Relaxed structures: InN

In InN, every In atom was replaced by B, Al, Sc or Ga. Each began in the structure of InN, and the atoms and the lattice relaxed within its symmetry.

ScN (P63mc), held on the lattice of InN, relaxed in PBEsol (Quantum ESPRESSO):
{"group": "P6_3mc", "cell": {"a": 3.531, "c": 5.703}, "sites": [["N", "2b", "1/3", "2/3", 0.3823], ["Sc", "2b", "1/3", "2/3", 0.9977]]}
